Relaxed structures: MgYScAl

One point defect at a time was put into MgYScAl: Mg vacancy; Y-on-Al antisite; Al-on-Y antisite. The perfect cell has 32 atoms. Its lattice was held, and the atoms relaxed.

A neutral Mg vacancy in MgYScAl (F-43m), 32-atom cell, relaxed in r2SCAN (VASP):
{"group": "F-43m", "cell": {"a": 14.297}, "sites": [["Al", "4a", 0, 0, 0], ["Al", "4b", 0, 0, 0.5], ["Al", "24g", 0.0042, 0.25, 0.25], ["Mg", "4c", 0.25, 0.25, 0.25], ["Mg", "24f", 0, 0, 0.2539], ["Sc", "16e", 0.1238, 0.1238, 0.3762], ["Sc", "16e", 0.1268, 0.1268, 0.8732], ["Y", "16e", 0.1229, 0.1229, 0.1229], ["Y", "16e", 0.1338, 0.1338, 0.6338]]}

A neutral Mg vacancy in MgYScAl (F-43m), 32-atom cell, relaxed in PBEsol (VASP):
{"group": "F-43m", "cell": {"a": 14.161}, "sites": [["Al", "4a", 0, 0, 0], ["Al", "4b", 0, 0, 0.5], ["Al", "24g", 0.0045, 0.25, 0.25], ["Mg", "4c", 0.25, 0.25, 0.25], ["Mg", "24f", 0, 0, 0.2538], ["Sc", "16e", 0.1238, 0.1238, 0.3762], ["Sc", "16e", 0.127, 0.127, 0.873], ["Y", "16e", 0.1229, 0.1229, 0.1229], ["Y", "16e", 0.1341, 0.1341, 0.6341]]}

A neutral Y-on-Al antisite in MgYScAl (F-43m), 32-atom cell, relaxed in r2SCAN (VASP):
{"group": "F-43m", "cell": {"a": 14.297}, "sites": [["Al", "4b", 0, 0, 0.5], ["Al", "24g", 0.0017, 0.25, 0.25], ["Mg", "4c", 0.25, 0.25, 0.25], ["Mg", "4d", 0.25, 0.25, 0.75], ["Mg", "24f", 0, 0, 0.2469], ["Sc", "16e", 0.1262, 0.1262, 0.3738], ["Sc", "16e", 0.1325, 0.1325, 0.8675], ["Y", "4a", 0, 0, 0], ["Y", "16e", 0.1228, 0.1228, 0.6228], ["Y", "16e", 0.1235, 0.1235, 0.1235]]}

A neutral Y-on-Al antisite in MgYScAl (F-43m), 32-atom cell, relaxed in PBEsol (VASP):
{"group": "F-43m", "cell": {"a": 14.161}, "sites": [["Al", "4b", 0, 0, 0.5], ["Al", "24g", 0.0016, 0.25, 0.25], ["Mg", "4c", 0.25, 0.25, 0.25], ["Mg", "4d", 0.25, 0.25, 0.75], ["Mg", "24f", 0, 0, 0.2482], ["Sc", "16e", 0.1263, 0.1263, 0.3737], ["Sc", "16e", 0.1319, 0.1319, 0.8681], ["Y", "4a", 0, 0, 0], ["Y", "16e", 0.1231, 0.1231, 0.1231], ["Y", "16e", 0.1233, 0.1233, 0.6233]]}

A neutral Al-on-Y antisite in MgYScAl (F-43m), 32-atom cell, relaxed in r2SCAN (VASP):
{"group": "F-43m", "cell": {"a": 14.297}, "sites": [["Al", "4a", 0, 0, 0], ["Al", "16e", 0.1184, 0.1184, 0.8816], ["Al", "16e", 0.1236, 0.1236, 0.3764], ["Mg", "16e", 0.1183, 0.1183, 0.1183], ["Mg", "16e", 0.1233, 0.1233, 0.6233], ["Sc", "4c", 0.25, 0.25, 0.25], ["Sc", "4d", 0.25, 0.25, 0.75], ["Sc", "24f", 0, 0, 0.2466], ["Y", "4b", 0, 0, 0.5], ["Y", "24g", 0.0002, 0.25, 0.75]]}

A neutral Al-on-Y antisite in MgYScAl (F-43m), 32-atom cell, relaxed in PBEsol (VASP):
{"group": "F-43m", "cell": {"a": 14.161}, "sites": [["Al", "4a", 0, 0, 0], ["Al", "16e", 0.1194, 0.1194, 0.8806], ["Al", "16e", 0.1238, 0.1238, 0.3762], ["Mg", "16e", 0.1192, 0.1192, 0.1192], ["Mg", "16e", 0.1236, 0.1236, 0.6236], ["Sc", "4c", 0.25, 0.25, 0.25], ["Sc", "4d", 0.25, 0.25, 0.75], ["Sc", "24f", 0, 0, 0.2467], ["Y", "4b", 0, 0, 0.5], ["Y", "24g", 0.0001, 0.25, 0.25]]}
